Relaxed structures: MgAl

The outermost plane of Mg on both faces of a (11-20) film of MgAl was replaced by Zn, In or Pb. The film has 12 atoms in its cell. They relaxed, at the in-plane lattice that an earlier step gave it.

A (11-20) film of MgAl, about 9 Å thick ({110} on the underlying cubic axes), relaxed in PBE (VASP):
12
Lattice="5.1369 -0.0001 0 -1.8228 4.9769 0 0 0 20.65" pbc="T T F"
Mg -0.911 2.488 6.486
Al 2.568 0 6.846
Mg 0 0 8.01
Al 1.657 2.488 8.09
Mg -0.911 2.488 9.562
Al 2.568 0 9.654
Al 1.657 2.488 10.996
Mg 0 0 11.088
Al 2.568 0 12.56
Mg -0.911 2.488 12.64
Al 1.657 2.488 13.804
Mg 0 0 14.164

A (11-20) film of MgAl, about 9 Å thick ({110} on the underlying cubic axes), with Zn for the outermost Mg, relaxed in PBE (VASP):
12
Lattice="5.1369 -0.0001 0 -1.8228 4.9769 0 0 0 20.6869" pbc="T T F"
Zn -0.911 2.488 6.849
Al 2.568 0 6.872
Mg 0 0 7.938
Al 1.657 2.488 8.057
Mg -0.911 2.488 9.625
Al 2.568 0 9.674
Al 1.657 2.488 11.013
Mg 0 0 11.062
Al 2.568 0 12.63
Mg -0.911 2.488 12.749
Zn 0 0 13.838
Al 1.657 2.488 13.815

A (11-20) film of MgAl, about 9 Å thick ({110} on the underlying cubic axes), with In for the outermost Mg, relaxed in PBE (VASP):
12
Lattice="5.1369 -0.0001 0 -1.8228 4.9769 0 0 0 20.6869" pbc="T T F"
In -0.911 2.488 6.44
Al 2.568 0 6.906
Mg 0 0 8.042
Al 1.657 2.488 8.108
Mg -0.911 2.488 9.562
Al 2.568 0 9.7
Al 1.657 2.488 10.987
Mg 0 0 11.125
Al 2.568 0 12.579
Mg -0.911 2.488 12.645
Al 1.657 2.488 13.781
In 0 0 14.247

A (11-20) film of MgAl, about 9 Å thick ({110} on the underlying cubic axes), with Pb for the outermost Mg, relaxed in PBE (VASP):
12
Lattice="5.1369 -0.0001 0 -1.8228 4.9769 0 0 0 20.6869" pbc="T T F"
Pb -0.911 2.488 6.275
Al 2.568 0 6.999
Mg 0 0 8.067
Al 1.657 2.488 8.087
Mg -0.911 2.488 9.515
Al 2.568 0 9.759
Al 1.657 2.488 10.928
Mg 0 0 11.172
Al 2.568 0 12.6
Mg -0.911 2.488 12.62
Al 1.657 2.488 13.688
Pb 0 0 14.412
